Relaxed structures: C14H14I6Sn

Hydrostatic pressure was applied to C14H14I6Sn. The atoms and the lattice relaxed at each pressure.

C14H14I6Sn (Cc), relaxed in r2SCAN (our DFT code):
{"group": "Cc", "cell": {"a": 13.048, "b": 12.697, "c": 14.773, "beta": 94.34}, "sites": [["C", "4a", 0.0058, 0.1406, 0.4978], ["C", "4a", 0.0369, 0.2113, 0.4333], ["C", "4a", 0.0823, 0.3725, 0.6704], ["C", "4a", 0.085, 0.4819, 0.6747], ["C", "4a", 0.1611, 0.3013, 0.6922], ["C", "4a", 0.167, 0.4533, 0.2034], ["C", "4a", 0.2611, 0.3215, 0.7276], ["C", "4a", 0.2652, 0.4817, 0.2375], ["C", "4a", 0.307, 0.4178, 0.749], ["C", "4a", 0.3273, 0.1937, 0.9845], ["C", "4a", 0.3378, 0.2833, 0.0388], ["C", "4a", 0.3947, 0.1546, 0.9241], ["C", "4a", 0.4176, 0.3565, 0.0453], ["C", "4a", 0.4877, 0.1972, 0.9012], ["H", "4a", 0.0089, 0.3386, 0.6467], ["H", "4a", 0.0139, 0.4783, 0.1523], ["H", "4a", 0.0276, 0.3472, 0.3519], ["H", "4a", 0.0569, 0.0745, 0.513], ["H", "4a", 0.1092, 0.1931, 0.405], ["H", "4a", 0.1426, 0.219, 0.681], ["H", "4a", 0.1517, 0.3692, 0.1998], ["H", "4a", 0.2578, 0.1481, 0.9907], ["H", "4a", 0.2752, 0.2973, 0.0815], ["H", "4a", 0.3096, 0.2527, 0.7386], ["H", "4a", 0.3165, 0.4171, 0.2576], ["H", "4a", 0.3718, 0.0813, 0.8906], ["H", "4a", 0.3863, 0.4155, 0.7768], ["H", "4a", 0.4102, 0.4203, 0.0931], ["I", "4a", 0.0398, 0.1704, 0.1178], ["I", "4a", 0.0435, 0.1043, 0.8464], ["I", "4a", 0.0858, 0.406, 0.9385], ["I", "4a", 0.273, 0.4013, 0.4709], ["I", "4a", 0.3143, 0.0998, 0.5595], ["I", "4a", 0.3189, 0.1678, 0.2887], ["Sn", "4a", 0.4294, 0.2476, 0.4532]]}

C14H14I6Sn (Cc), relaxed in PBEsol (our DFT code):
{"group": "Cc", "cell": {"a": 12.715, "b": 12.514, "c": 14.69, "beta": 94.83}, "sites": [["C", "4a", 0.0065, 0.1392, 0.496], ["C", "4a", 0.0393, 0.2122, 0.4324], ["C", "4a", 0.0792, 0.3707, 0.6715], ["C", "4a", 0.0814, 0.482, 0.674], ["C", "4a", 0.1613, 0.2991, 0.6933], ["C", "4a", 0.1652, 0.4512, 0.2034], ["C", "4a", 0.2648, 0.321, 0.7275], ["C", "4a", 0.2663, 0.479, 0.239], ["C", "4a", 0.3109, 0.4193, 0.7495], ["C", "4a", 0.3251, 0.1898, 0.9845], ["C", "4a", 0.3351, 0.2819, 0.0381], ["C", "4a", 0.3946, 0.1498, 0.9243], ["C", "4a", 0.4162, 0.3576, 0.0437], ["C", "4a", 0.4898, 0.1936, 0.9012], ["H", "4a", 0.0028, 0.335, 0.6486], ["H", "4a", 0.0073, 0.4779, 0.15], ["H", "4a", 0.0318, 0.3527, 0.3523], ["H", "4a", 0.0589, 0.0705, 0.5106], ["H", "4a", 0.1143, 0.1934, 0.4039], ["H", "4a", 0.1428, 0.2143, 0.6826], ["H", "4a", 0.1485, 0.3649, 0.1989], ["H", "4a", 0.2535, 0.1424, 0.9912], ["H", "4a", 0.2705, 0.2956, 0.0816], ["H", "4a", 0.3164, 0.251, 0.7373], ["H", "4a", 0.3189, 0.4121, 0.2602], ["H", "4a", 0.3715, 0.0736, 0.8912], ["H", "4a", 0.3937, 0.4181, 0.7774], ["H", "4a", 0.4083, 0.4236, 0.0917], ["I", "4a", 0.045, 0.1674, 0.1178], ["I", "4a", 0.046, 0.103, 0.8465], ["I", "4a", 0.0876, 0.4081, 0.9394], ["I", "4a", 0.2708, 0.4061, 0.471], ["I", "4a", 0.3122, 0.1014, 0.5602], ["I", "4a", 0.3133, 0.1687, 0.2892], ["Sn", "4a", 0.4296, 0.2493, 0.4535]]}

C14H14I6Sn (Cc), relaxed in SG4 (VASP):
{"group": "Cc", "cell": {"a": 12.789, "b": 12.749, "c": 15.382, "beta": 93.9}, "sites": [["C", "4a", 0.0038, 0.1399, 0.492], ["C", "4a", 0.0405, 0.2149, 0.4357], ["C", "4a", 0.08, 0.3817, 0.6742], ["C", "4a", 0.0823, 0.4908, 0.677], ["C", "4a", 0.1614, 0.3114, 0.6936], ["C", "4a", 0.1649, 0.444, 0.2057], ["C", "4a", 0.2645, 0.3327, 0.7235], ["C", "4a", 0.2651, 0.4716, 0.2384], ["C", "4a", 0.31, 0.4288, 0.7452], ["C", "4a", 0.3266, 0.1897, 0.9853], ["C", "4a", 0.333, 0.283, 0.0325], ["C", "4a", 0.3988, 0.148, 0.9309], ["C", "4a", 0.412, 0.3585, 0.0359], ["C", "4a", 0.4939, 0.1906, 0.9092], ["H", "4a", 0.0045, 0.347, 0.6531], ["H", "4a", 0.0094, 0.4697, 0.1544], ["H", "4a", 0.0387, 0.3573, 0.3661], ["H", "4a", 0.0538, 0.0711, 0.5037], ["H", "4a", 0.1162, 0.1978, 0.4097], ["H", "4a", 0.1427, 0.2285, 0.6838], ["H", "4a", 0.1483, 0.3598, 0.2028], ["H", "4a", 0.256, 0.143, 0.9925], ["H", "4a", 0.2668, 0.2982, 0.072], ["H", "4a", 0.3158, 0.2643, 0.7308], ["H", "4a", 0.3165, 0.4065, 0.2598], ["H", "4a", 0.3785, 0.0716, 0.9023], ["H", "4a", 0.3921, 0.4273, 0.77], ["H", "4a", 0.4008, 0.426, 0.0779], ["I", "4a", 0.0404, 0.1672, 0.108], ["I", "4a", 0.046, 0.1103, 0.8488], ["I", "4a", 0.0864, 0.407, 0.9417], ["I", "4a", 0.2717, 0.405, 0.4669], ["I", "4a", 0.312, 0.1091, 0.5582], ["I", "4a", 0.3169, 0.1675, 0.2987], ["Sn", "4a", 0.4294, 0.249, 0.453]]}

C14H14I6Sn (Cc), relaxed in HSE06 (our DFT code):
{"group": "Cc", "cell": {"a": 13.109, "b": 13.072, "c": 15.724, "beta": 94.05}, "sites": [["C", "4a", 0.0028, 0.1431, 0.4898], ["C", "4a", 0.0391, 0.2166, 0.4358], ["C", "4a", 0.0812, 0.3826, 0.6812], ["C", "4a", 0.0822, 0.4887, 0.682], ["C", "4a", 0.162, 0.3155, 0.6978], ["C", "4a", 0.1631, 0.4464, 0.2056], ["C", "4a", 0.2626, 0.4716, 0.2339], ["C", "4a", 0.2634, 0.3379, 0.7221], ["C", "4a", 0.3076, 0.4323, 0.7399], ["C", "4a", 0.331, 0.1904, 0.9837], ["C", "4a", 0.3364, 0.2819, 0.0286], ["C", "4a", 0.4018, 0.1496, 0.9314], ["C", "4a", 0.413, 0.3556, 0.0316], ["C", "4a", 0.4942, 0.1911, 0.9104], ["H", "4a", 0.0074, 0.3478, 0.6646], ["H", "4a", 0.0102, 0.4742, 0.1625], ["H", "4a", 0.038, 0.3555, 0.3691], ["H", "4a", 0.0509, 0.0762, 0.5009], ["H", "4a", 0.1124, 0.2001, 0.4107], ["H", "4a", 0.144, 0.2349, 0.6908], ["H", "4a", 0.1459, 0.3651, 0.2023], ["H", "4a", 0.263, 0.1448, 0.9908], ["H", "4a", 0.2717, 0.2974, 0.0659], ["H", "4a", 0.3123, 0.4077, 0.2523], ["H", "4a", 0.3142, 0.2724, 0.7282], ["H", "4a", 0.3826, 0.0752, 0.904], ["H", "4a", 0.3884, 0.4319, 0.7606], ["H", "4a", 0.4008, 0.4219, 0.0711], ["I", "4a", 0.0397, 0.1704, 0.1055], ["I", "4a", 0.0399, 0.1141, 0.8507], ["I", "4a", 0.082, 0.4039, 0.9419], ["I", "4a", 0.2744, 0.3995, 0.4693], ["I", "4a", 0.3163, 0.1109, 0.5596], ["I", "4a", 0.3167, 0.1678, 0.3042], ["Sn", "4a", 0.4285, 0.2479, 0.4546]]}

C14H14I6Sn (Cc), at 3 GPa, relaxed in r2SCAN (our DFT code):
{"group": "Cc", "cell": {"a": 12.516, "b": 11.675, "c": 13.496, "beta": 92.88}, "sites": [["C", "4a", 0.0178, 0.1421, 0.5024], ["C", "4a", 0.046, 0.2127, 0.425], ["C", "4a", 0.0715, 0.3893, 0.6594], ["C", "4a", 0.0875, 0.4947, 0.1779], ["C", "4a", 0.1401, 0.2998, 0.684], ["C", "4a", 0.18, 0.4403, 0.2134], ["C", "4a", 0.2394, 0.303, 0.7355], ["C", "4a", 0.2768, 0.4879, 0.2459], ["C", "4a", 0.3017, 0.3971, 0.7611], ["C", "4a", 0.32, 0.1958, 0.9746], ["C", "4a", 0.3364, 0.2856, 0.0412], ["C", "4a", 0.3892, 0.154, 0.9058], ["C", "4a", 0.4253, 0.3562, 0.055], ["C", "4a", 0.4891, 0.1957, 0.883], ["H", "4a", 0.0199, 0.4396, 0.1584], ["H", "4a", 0.0276, 0.3491, 0.3243], ["H", "4a", 0.0759, 0.077, 0.5247], ["H", "4a", 0.1124, 0.2149, 0.6638], ["H", "4a", 0.1222, 0.1938, 0.3938], ["H", "4a", 0.1762, 0.3474, 0.2161], ["H", "4a", 0.2437, 0.1523, 0.9772], ["H", "4a", 0.2708, 0.3018, 0.0885], ["H", "4a", 0.2737, 0.22, 0.7528], ["H", "4a", 0.34, 0.4277, 0.2665], ["H", "4a", 0.3609, 0.0797, 0.8638], ["H", "4a", 0.3799, 0.3805, 0.7962], ["H", "4a", 0.4224, 0.4193, 0.1137], ["H", "4a", 0.4953, 0.1328, 0.1227], ["I", "4a", 0.0468, 0.16, 0.1337], ["I", "4a", 0.0546, 0.0876, 0.8419], ["I", "4a", 0.0916, 0.4132, 0.938], ["I", "4a", 0.2739, 0.4062, 0.4804], ["I", "4a", 0.3132, 0.0834, 0.5724], ["I", "4a", 0.3236, 0.1564, 0.282], ["Sn", "4a", 0.434, 0.248, 0.4583]]}

C14H14I6Sn (Cc), at 3 GPa, relaxed in PBEsol (our DFT code):
{"group": "Cc", "cell": {"a": 12.333, "b": 11.493, "c": 13.199, "beta": 92.88}, "sites": [["C", "4a", 0.0187, 0.1389, 0.5025], ["C", "4a", 0.0484, 0.2119, 0.4244], ["C", "4a", 0.0697, 0.3882, 0.658], ["C", "4a", 0.0858, 0.4937, 0.1771], ["C", "4a", 0.1399, 0.2974, 0.683], ["C", "4a", 0.1797, 0.4381, 0.2138], ["C", "4a", 0.2405, 0.3009, 0.7366], ["C", "4a", 0.2782, 0.4863, 0.2475], ["C", "4a", 0.3037, 0.3966, 0.763], ["C", "4a", 0.3184, 0.1946, 0.9747], ["C", "4a", 0.3342, 0.287, 0.0421], ["C", "4a", 0.3895, 0.1515, 0.9051], ["C", "4a", 0.424, 0.3597, 0.0557], ["C", "4a", 0.4911, 0.194, 0.882], ["H", "4a", 0.016, 0.4372, 0.1572], ["H", "4a", 0.0313, 0.3527, 0.3221], ["H", "4a", 0.078, 0.0715, 0.5255], ["H", "4a", 0.1124, 0.2101, 0.6613], ["H", "4a", 0.127, 0.1925, 0.3924], ["H", "4a", 0.1756, 0.3425, 0.2166], ["H", "4a", 0.2399, 0.1499, 0.9768], ["H", "4a", 0.2661, 0.3041, 0.0901], ["H", "4a", 0.2758, 0.2155, 0.7544], ["H", "4a", 0.3433, 0.4242, 0.2684], ["H", "4a", 0.3612, 0.0741, 0.8623], ["H", "4a", 0.384, 0.3799, 0.7997], ["H", "4a", 0.4208, 0.4254, 0.1158], ["H", "4a", 0.4916, 0.1346, 0.1199], ["I", "4a", 0.0487, 0.1576, 0.1358], ["I", "4a", 0.0557, 0.0854, 0.8401], ["I", "4a", 0.0924, 0.415, 0.938], ["I", "4a", 0.2714, 0.4083, 0.4808], ["I", "4a", 0.3116, 0.0801, 0.5735], ["I", "4a", 0.3213, 0.1534, 0.279], ["Sn", "4a", 0.4333, 0.2482, 0.4581]]}

C14H14I6Sn (Cc), at 3 GPa, relaxed in SG4 (VASP):
{"group": "Cc", "cell": {"a": 12.324, "b": 11.502, "c": 13.217, "beta": 92.88}, "sites": [["C", "4a", 0.0182, 0.1393, 0.5013], ["C", "4a", 0.0475, 0.2129, 0.4238], ["C", "4a", 0.0701, 0.3896, 0.6574], ["C", "4a", 0.0864, 0.4926, 0.1766], ["C", "4a", 0.1396, 0.2986, 0.6828], ["C", "4a", 0.18, 0.4377, 0.2144], ["C", "4a", 0.2401, 0.3017, 0.7363], ["C", "4a", 0.2782, 0.4861, 0.2481], ["C", "4a", 0.3036, 0.397, 0.7629], ["C", "4a", 0.3182, 0.1941, 0.9759], ["C", "4a", 0.3341, 0.2872, 0.0422], ["C", "4a", 0.389, 0.1503, 0.9067], ["C", "4a", 0.4239, 0.3599, 0.0548], ["C", "4a", 0.4902, 0.1927, 0.8826], ["H", "4a", 0.0172, 0.436, 0.1562], ["H", "4a", 0.0299, 0.3544, 0.3232], ["H", "4a", 0.0774, 0.0721, 0.5235], ["H", "4a", 0.1116, 0.2118, 0.6614], ["H", "4a", 0.1257, 0.194, 0.3915], ["H", "4a", 0.176, 0.3425, 0.2178], ["H", "4a", 0.2401, 0.1496, 0.9791], ["H", "4a", 0.2666, 0.3046, 0.0902], ["H", "4a", 0.2749, 0.2165, 0.7541], ["H", "4a", 0.3431, 0.4245, 0.2694], ["H", "4a", 0.3607, 0.0727, 0.865], ["H", "4a", 0.3836, 0.3799, 0.7991], ["H", "4a", 0.4209, 0.4258, 0.1143], ["H", "4a", 0.4924, 0.1326, 0.1188], ["I", "4a", 0.0494, 0.1575, 0.1351], ["I", "4a", 0.0558, 0.0859, 0.8401], ["I", "4a", 0.0935, 0.4144, 0.9381], ["I", "4a", 0.272, 0.4081, 0.4806], ["I", "4a", 0.3125, 0.082, 0.5728], ["I", "4a", 0.3227, 0.1546, 0.2794], ["Sn", "4a", 0.4345, 0.2489, 0.4579]]}

C14H14I6Sn (Cc), at 3 GPa, relaxed in HSE06 (our DFT code):
{"group": "Cc", "cell": {"a": 12.539, "b": 11.724, "c": 13.676, "beta": 93.1}, "sites": [["C", "4a", 0.0171, 0.1428, 0.5005], ["C", "4a", 0.0448, 0.2128, 0.4243], ["C", "4a", 0.0711, 0.3902, 0.6624], ["C", "4a", 0.0879, 0.4943, 0.178], ["C", "4a", 0.1398, 0.3013, 0.6861], ["C", "4a", 0.1798, 0.4398, 0.2131], ["C", "4a", 0.2403, 0.3051, 0.734], ["C", "4a", 0.276, 0.4869, 0.2463], ["C", "4a", 0.3018, 0.3989, 0.7593], ["C", "4a", 0.3215, 0.1938, 0.9749], ["C", "4a", 0.3378, 0.2831, 0.0403], ["C", "4a", 0.3897, 0.1534, 0.9063], ["C", "4a", 0.4255, 0.3546, 0.0529], ["C", "4a", 0.4884, 0.1958, 0.8833], ["H", "4a", 0.0205, 0.4396, 0.1574], ["H", "4a", 0.0266, 0.3485, 0.3253], ["H", "4a", 0.0747, 0.0773, 0.5221], ["H", "4a", 0.1113, 0.2167, 0.6677], ["H", "4a", 0.1206, 0.1936, 0.3932], ["H", "4a", 0.176, 0.3473, 0.2149], ["H", "4a", 0.2459, 0.1495, 0.9781], ["H", "4a", 0.2731, 0.2978, 0.088], ["H", "4a", 0.276, 0.2226, 0.7493], ["H", "4a", 0.3387, 0.4269, 0.2677], ["H", "4a", 0.3617, 0.0791, 0.865], ["H", "4a", 0.3808, 0.3827, 0.7924], ["H", "4a", 0.4226, 0.4177, 0.1106], ["H", "4a", 0.4939, 0.1321, 0.1285], ["I", "4a", 0.0471, 0.1604, 0.131], ["I", "4a", 0.0516, 0.0909, 0.8436], ["I", "4a", 0.0913, 0.4119, 0.9387], ["I", "4a", 0.2743, 0.4048, 0.4805], ["I", "4a", 0.3154, 0.0861, 0.5723], ["I", "4a", 0.3219, 0.1572, 0.2864], ["Sn", "4a", 0.4338, 0.2477, 0.4589]]}
